Cu2Al3GaO8 (R-3m)

Cu2Al3GaO8 was derived from CuAl2O4 (Fd-3m) by replacing 25% of the Al by Ga in an ordered pattern.

Our DFT code relaxed the cell in r2SCAN, with our DFT code's soft PAW datasets, plane waves to 500 eV, Gaussian smearing of 0.1 eV. A copy was also relaxed with PBEsol (our DFT code).

Computing times, on virtual CPUs of a shared AMD EPYC server
Method | k-points | One run
r2SCAN (our DFT code) | 7×7×7 | 1.9 min on 1 CPU
PBEsol (our DFT code) | 7×7×7 | 56 s on 1 CPU
PBEsol+DMFT (w2dynamics) | 8×8×8 | not given
One run is the wall time to compute the 14-atom cell from scratch, at fixed geometry with those k-points, plus any analysis of its bands, orbitals and charges, which differs between methods. DMFT's k-points and times are for primitive cells, which can have fewer atoms, and one run covers its bands and all the iterations of its loop.

r2SCAN often misses the gap of magnetic compounds like this one. Bulk Cu2Al3GaO8 was computed with parallel spins. At its relaxed geometry under PBEsol, the lower of two antiparallel starts ends about 20 meV per magnetic atom higher, and no other order was tried. A review of the runs doubts the formation energy from r2SCAN (our DFT code), as the cell's symmetry or starting geometry may have kept it from a lower structure.

The crystal is trigonal (R-3m). Its primitive cell in POSCAR format:
Cu2Al3GaO8
1.0
0.0908 4.1128 4.1128
4.1128 0.0908 4.1128
4.1128 4.1128 0.0908
O Ga Al Cu
8 1 3 2
Direct
0.8916 0.8916 0.8916
0.3584 0.3584 0.3584
0.9131 0.3669 0.3669
0.3369 0.8831 0.8831
0.8831 0.8831 0.3369
0.3669 0.3669 0.9131
0.3669 0.9131 0.3669
0.8831 0.3369 0.8831
0.125 0.125 0.125
0.625 0.125 0.125
0.125 0.125 0.625
0.125 0.625 0.125
0.7535 0.7535 0.7535
0.4965 0.4965 0.4965

Property | Method and value
Formation energy (eV/atom) | r2SCAN gives −2.285, PBEsol gives −2.104
Spin moment per atom (μB) | r2SCAN gives 0.14, PBEsol gives 0.14
Volume per atom (Å³) | r2SCAN gives 9.61, PBEsol gives 9.63
Bulk modulus (GPa) | PBEsol gives 193

It has no band gap in r2SCAN, and the states at the Fermi level are mainly Cu d and O p. The hybrid HSE06 in our DFT code has no result, as its electronic state failed the program's own checks. The hybrid HSE06 in the program VASP has no result, as it failed a test of convergence. Dynamical mean-field theory (PBEsol+DMFT in w2dynamics; U = 9.4 eV and J = 0.98 eV on Cu d; a static U of 8 eV on O p) describes the paramagnet at 600 K. Such results depend on U and J, and a gap is typically 0.6 eV off. The paramagnet is an insulator, whose states are 31% Cu d just below the gap and 94% just above. It has a gap of about 4.8 eV and unscreened d moments of up to 0.9 μB.

At 0 K, r2SCAN finds it unstable, with imaginary vibration at the zone centre (down to 544i cm⁻¹), though PBEsol finds no imaginary vibration at the zone centre. Its r2SCAN energy of mixing from CuAl2O4 and CuGa2O4 in the Fd-3m structure is −4 meV/atom.